Relaxed structures: Fe6PtGe

A uniaxial stress strained Fe6PtGe along [001]. Positive strain is tensile. Indices refer to the conventional cell of the ordered crystal (P4/mmm). The atoms and the rest of the lattice relaxed, so that the only stress is the imposed one.

Fe6PtGe (P4/mmm), -0.8% uniaxial strain along [001], spin-polarized, relaxed in PBE (VASP):
{"group": "P4/mmm", "cell": {"a": 3.778, "c": 6.979}, "sites": [["Fe", "1c", 0.5, 0.5, 0], ["Fe", "1d", 0.5, 0.5, 0.5], ["Fe", "4i", 0, 0.5, 0.2583], ["Ge", "1b", 0, 0, 0.5], ["Pt", "1a", 0, 0, 0]]}

Fe6PtGe (P4/mmm), -1.6% uniaxial strain along [001], spin-polarized, relaxed in PBE (VASP):
{"group": "P4/mmm", "cell": {"a": 3.792, "c": 6.922}, "sites": [["Fe", "1c", 0.5, 0.5, 0], ["Fe", "1d", 0.5, 0.5, 0.5], ["Fe", "4i", 0, 0.5, 0.2584], ["Ge", "1b", 0, 0, 0.5], ["Pt", "1a", 0, 0, 0]]}

Fe6PtGe (P4/mmm), -2.4% uniaxial strain along [001], spin-polarized, relaxed in PBE (VASP):
{"group": "P4/mmm", "cell": {"a": 3.805, "c": 6.866}, "sites": [["Fe", "1c", 0.5, 0.5, 0], ["Fe", "1d", 0.5, 0.5, 0.5], ["Fe", "4i", 0, 0.5, 0.2585], ["Ge", "1b", 0, 0, 0.5], ["Pt", "1a", 0, 0, 0]]}

Fe6PtGe (P4/mmm), -2.4% uniaxial strain along [001], other dimensions held, spin-polarized, relaxed in PBE (VASP):
{"group": "P4/mmm", "cell": {"a": 3.765, "c": 6.866}, "sites": [["Fe", "1c", 0.5, 0.5, 0], ["Fe", "1d", 0.5, 0.5, 0.5], ["Fe", "4i", 0, 0.5, 0.2588], ["Ge", "1b", 0, 0, 0.5], ["Pt", "1a", 0, 0, 0]]}
